Relaxed structures: ScGaN2

Biaxial strain was applied to ScGaN2 in the (11-20) plane. Positive strain is tensile. The atoms and the rest of the lattice relaxed, so that the only stress is the imposed one.

ScGaN2 (P3m1), +3% biaxial strain in the (11-20) plane, relaxed in PBE (VASP):
{"group": "Cm", "cell": {"a": 6.05, "b": 3.316, "c": 5.472, "beta": 90.0}, "sites": [["Ga", "2a", 0.3331, 0, 0.9976], ["N", "2a", 0.0021, 0, 0.11], ["N", "2a", 0.3293, 0, 0.6327], ["Sc", "2a", 0.0021, 0, 0.5097]]}

ScGaN2 (P3m1), +3% biaxial strain in the (11-20) plane, other dimensions held, relaxed in PBE (VASP):
{"group": "Cm", "cell": {"a": 6.05, "b": 3.391, "c": 5.472, "beta": 90.0}, "sites": [["Ga", "2a", 0.3335, 0, 0.9977], ["N", "2a", 0.001, 0, 0.1097], ["N", "2a", 0.3311, 0, 0.6313], ["Sc", "2a", 0.0012, 0, 0.5113]]}
